Computed properties of Ga2TeSe2 (P1)

Ga2TeSe2 was built from Ga2Se3 (Cc) by replacing 33.3% of the Se by Te in an ordered pattern.

We optimised the atoms and lattice with plane-wave HSE06 in VASP. For comparison we relaxed it with r2SCAN (VASP).

Computing times, on virtual CPUs of a shared Intel Xeon server
Method | k-points | One run
HSE06 (VASP) | 2×2×2 | 6.2 min on 8 CPUs
r2SCAN (VASP) | 5×5×4 | 2.9 min on 6 CPUs
OFR2 (VASP) | 5×5×4 | 4.2 min on 2 CPUs
One run is the wall time to compute the 10-atom cell from scratch, at fixed geometry with those k-points, plus any analysis of its bands, orbitals and charges, which differs between methods. Semilocal runs correct the energies, forces and stresses of HSE06 (VASP) for a coarse k-mesh, and a single run's time leaves them out.

Spin-orbit coupling is left out of the properties listed below, though the crystal holds Te. The HSE06 k-mesh is coarse, which can put its gap about 0.1 eV off.

data_Ga2TeSe2
_symmetry_space_group_name_H-M 'P1'
_symmetry_Int_Tables_number 1
_cell_length_a 6.906
_cell_length_b 6.941
_cell_length_c 6.943
_cell_angle_alpha 81.67
_cell_angle_beta 71.67
_cell_angle_gamma 61.47
loop_
_atom_site_label
_atom_site_fract_x
_atom_site_fract_y
_atom_site_fract_z
Ga1 0.0703 0.8397 0.0074
Ga2 0.9049 0.1854 0.4945
Ga3 0.2864 0.4874 0.5012
Ga4 0.7895 0.4977 0.991
Se1 0.5542 0.1734 0.6286
Se2 0.7216 0.8208 0.1317
Te1 0.3988 0.4692 0.1021
Se3 0.8986 0.5081 0.616
Te2 0.2488 0.8548 0.6111
Se4 0.0675 0.1634 0.1211

Band gap (eV): HSE06 gives 2.05, r2SCAN gives 1.57
Formation energy (eV/atom): HSE06 gives −0.601, r2SCAN gives −0.592
Volume per atom (Å³): HSE06 gives 27.75, r2SCAN gives 27.61

In HSE06 the gap is direct; the valence edge is mainly Se p and Te p. Local-orbital WC in the program GPAW disagrees on the band gap, giving 1.04 eV. PBEsol in the program GPAW disagrees on the band gap, giving 1.05 eV.

At 0 K, the machine-learned potential PET-OMat-S+D3(BJ) finds no imaginary vibration in a supercell of 80 atoms. Its HSE06 energy of mixing from Ga2Se3 and Ga2Te3 in the Cc structure is +8 meV/atom.